Relaxed structures: Cu

In pure Cu, one Cu atom in 27 was replaced by Mn or Co. All runs used one cell of 27 atoms, in which the atoms and the lattice relaxed.

Mn substituting for Cu in Cu (Fm-3m), 1 in 27, spin-polarized, relaxed in PBEsol (GPAW):
{"group": "Fm-3m", "cell": {"a": 10.742}, "sites": [["Cu", "24e", 0, 0, 0.3334], ["Cu", "32f", 0.1667, 0.1667, 0.3333], ["Cu", "48h", 0, 0.1672, 0.1672], ["Mn", "4a", 0, 0, 0]]}
